Relaxed structures: Mo2IrCo

In Mo2IrCo, one Co atom in 8 was replaced by Mn or Ni. All runs used one cell of 32 atoms, in which the atoms and the lattice relaxed.

Mo2IrCo (P4/mmm), relaxed in r2SCAN:
{"group": "P4/mmm", "cell": {"a": 2.699, "c": 7.552}, "sites": [["Co", "1c", 0.5, 0.5, 0], ["Ir", "1d", 0.5, 0.5, 0.5], ["Mo", "2g", 0, 0, 0.2375]]}

Mo2IrCo (P4/mmm), relaxed in PBEsol:
{"group": "P4/mmm", "cell": {"a": 2.685, "c": 7.519}, "sites": [["Co", "1c", 0.5, 0.5, 0], ["Ir", "1d", 0.5, 0.5, 0.5], ["Mo", "2g", 0, 0, 0.2371]]}

Mo2IrCo (P4/mmm), relaxed in r2SCAN+rVV10:
{"group": "P4/mmm", "cell": {"a": 2.692, "c": 7.533}, "sites": [["Co", "1c", 0.5, 0.5, 0], ["Ir", "1d", 0.5, 0.5, 0.5], ["Mo", "2g", 0, 0, 0.2373]]}

Mo2IrCo (P4/mmm), relaxed in HSE06:
{"group": "P4/mmm", "cell": {"a": 2.685, "c": 7.513}, "sites": [["Co", "1c", 0.5, 0.5, 0], ["Ir", "1d", 0.5, 0.5, 0.5], ["Mo", "2g", 0, 0, 0.2384]]}

Mo2IrCo (P4/mmm), relaxed in HSEsol:
{"group": "P4/mmm", "cell": {"a": 2.667, "c": 7.467}, "sites": [["Co", "1c", 0.5, 0.5, 0], ["Ir", "1d", 0.5, 0.5, 0.5], ["Mo", "2g", 0, 0, 0.2378]]}

Mn substituting for Co in Mo2IrCo (P4/mmm), 1 in 8, relaxed in r2SCAN:
{"group": "I4/mmm", "cell": {"a": 7.648, "c": 15.068}, "sites": [["Co", "2b", 0, 0, 0.5], ["Co", "4c", 0, 0.5, 0], ["Co", "8h", 0.2455, 0.2455, 0.5], ["Ir", "4d", 0, 0.5, 0.25], ["Ir", "4e", 0, 0, 0.2505], ["Ir", "8f", 0.25, 0.25, 0.25], ["Mn", "2a", 0, 0, 0], ["Mo", "16n", 0, 0.2481, 0.1176], ["Mo", "16n", 0, 0.2497, 0.381]]}

Mn substituting for Co in Mo2IrCo (P4/mmm), 1 in 8, relaxed in PBEsol:
{"group": "I4/mmm", "cell": {"a": 7.605, "c": 15.021}, "sites": [["Co", "2b", 0, 0, 0.5], ["Co", "4c", 0, 0.5, 0], ["Co", "8h", 0.2461, 0.2461, 0.5], ["Ir", "4d", 0, 0.5, 0.25], ["Ir", "4e", 0, 0, 0.25], ["Ir", "8f", 0.25, 0.25, 0.25], ["Mn", "2a", 0, 0, 0], ["Mo", "16n", 0, 0.2484, 0.1176], ["Mo", "16n", 0, 0.2497, 0.3812]]}

Mn substituting for Co in Mo2IrCo (P4/mmm), 1 in 8, relaxed in r2SCAN+rVV10:
{"group": "I4/mmm", "cell": {"a": 7.628, "c": 15.034}, "sites": [["Co", "2b", 0, 0, 0.5], ["Co", "4c", 0, 0.5, 0], ["Co", "8h", 0.2456, 0.2456, 0.5], ["Ir", "4d", 0, 0.5, 0.25], ["Ir", "4e", 0, 0, 0.2503], ["Ir", "8f", 0.25, 0.25, 0.25], ["Mn", "2a", 0, 0, 0], ["Mo", "16n", 0, 0.2482, 0.1176], ["Mo", "16n", 0, 0.2497, 0.3811]]}

Mn substituting for Co in Mo2IrCo (P4/mmm), 1 in 8, relaxed in HSE06:
{"group": "I4/mmm", "cell": {"a": 7.615, "c": 14.965}, "sites": [["Co", "2b", 0, 0, 0.5], ["Co", "4c", 0, 0.5, 0], ["Co", "8h", 0.2446, 0.2446, 0.5], ["Ir", "4d", 0, 0.5, 0.25], ["Ir", "4e", 0, 0, 0.2518], ["Ir", "8f", 0.25, 0.25, 0.25], ["Mn", "2a", 0, 0, 0], ["Mo", "16n", 0, 0.2472, 0.118], ["Mo", "16n", 0, 0.2496, 0.3806]]}

Mn substituting for Co in Mo2IrCo (P4/mmm), 1 in 8, relaxed in HSEsol:
{"group": "I4/mmm", "cell": {"a": 7.565, "c": 14.87}, "sites": [["Co", "2b", 0, 0, 0.5], ["Co", "4c", 0, 0.5, 0], ["Co", "8h", 0.2447, 0.2447, 0.5], ["Ir", "4d", 0, 0.5, 0.25], ["Ir", "4e", 0, 0, 0.2516], ["Ir", "8f", 0.25, 0.25, 0.25], ["Mn", "2a", 0, 0, 0], ["Mo", "16n", 0, 0.2472, 0.1177], ["Mo", "16n", 0, 0.2497, 0.3809]]}

Ni substituting for Co in Mo2IrCo (P4/mmm), 1 in 8, relaxed in r2SCAN:
{"group": "I4/mmm", "cell": {"a": 7.635, "c": 15.122}, "sites": [["Co", "2b", 0, 0, 0.5], ["Co", "4c", 0, 0.5, 0], ["Co", "8h", 0.2499, 0.2499, 0], ["Ir", "4d", 0, 0.5, 0.25], ["Ir", "4e", 0, 0, 0.2499], ["Ir", "8f", 0.25, 0.25, 0.25], ["Mo", "16n", 0, 0.2497, 0.3813], ["Mo", "16n", 0, 0.2516, 0.1193], ["Ni", "2a", 0, 0, 0]]}

Ni substituting for Co in Mo2IrCo (P4/mmm), 1 in 8, relaxed in PBEsol:
{"group": "I4/mmm", "cell": {"a": 7.597, "c": 15.055}, "sites": [["Co", "2b", 0, 0, 0.5], ["Co", "4c", 0, 0.5, 0], ["Co", "8h", 0.2499, 0.2499, 0], ["Ir", "4d", 0, 0.5, 0.25], ["Ir", "4e", 0, 0, 0.2501], ["Ir", "8f", 0.25, 0.25, 0.25], ["Mo", "16n", 0, 0.2497, 0.3815], ["Mo", "16n", 0, 0.2515, 0.1192], ["Ni", "2a", 0, 0, 0]]}

Ni substituting for Co in Mo2IrCo (P4/mmm), 1 in 8, relaxed in r2SCAN+rVV10:
{"group": "I4/mmm", "cell": {"a": 7.615, "c": 15.085}, "sites": [["Co", "2b", 0, 0, 0.5], ["Co", "4c", 0, 0.5, 0], ["Co", "8h", 0.2499, 0.2499, 0], ["Ir", "4d", 0, 0.5, 0.25], ["Ir", "4e", 0, 0, 0.2499], ["Ir", "8f", 0.25, 0.25, 0.25], ["Mo", "16n", 0, 0.2497, 0.3813], ["Mo", "16n", 0, 0.2516, 0.1192], ["Ni", "2a", 0, 0, 0]]}

Ni substituting for Co in Mo2IrCo (P4/mmm), 1 in 8, relaxed in HSE06:
{"group": "I4/mmm", "cell": {"a": 7.591, "c": 15.064}, "sites": [["Co", "2b", 0, 0, 0.5], ["Co", "4c", 0, 0.5, 0], ["Co", "8h", 0.2497, 0.2497, 0], ["Ir", "4d", 0, 0.5, 0.25], ["Ir", "4e", 0, 0, 0.249], ["Ir", "8f", 0.25, 0.25, 0.25], ["Mo", "16n", 0, 0.2494, 0.3807], ["Mo", "16n", 0, 0.2522, 0.1198], ["Ni", "2a", 0, 0, 0]]}

Ni substituting for Co in Mo2IrCo (P4/mmm), 1 in 8, relaxed in HSEsol:
{"group": "I4/mmm", "cell": {"a": 7.542, "c": 14.968}, "sites": [["Co", "2b", 0, 0, 0.5], ["Co", "4c", 0, 0.5, 0], ["Co", "8h", 0.2495, 0.2495, 0], ["Ir", "4d", 0, 0.5, 0.25], ["Ir", "4e", 0, 0, 0.2493], ["Ir", "8f", 0.25, 0.25, 0.25], ["Mo", "16n", 0, 0.2494, 0.3811], ["Mo", "16n", 0, 0.2521, 0.1196], ["Ni", "2a", 0, 0, 0]]}
